Relaxed structures: Ti3Co3Ge2Si

In Ti3Co3Ge2Si, every Co atom was replaced by Ni or Ir. Each began in the structure of Ti3Co3Ge2Si, and the atoms and the lattice relaxed within its symmetry.

Ti3Ir3Ge2Si (P3), held on the lattice of Ti3Co3Ge2Si, relaxed in PBEsol (GPAW):
{"group": "P3", "cell": {"a": 6.039, "c": 3.731}, "sites": [["Ge", "1b", "1/3", "2/3", 0.5001], ["Ge", "1c", "2/3", "1/3", 0.9999], ["Ir", "3d", 0.0844, 0.4095, 0.0001], ["Si", "1a", 0, 0, 0.9999], ["Ti", "3d", 0.3275, 0.2368, 0.4999]]}
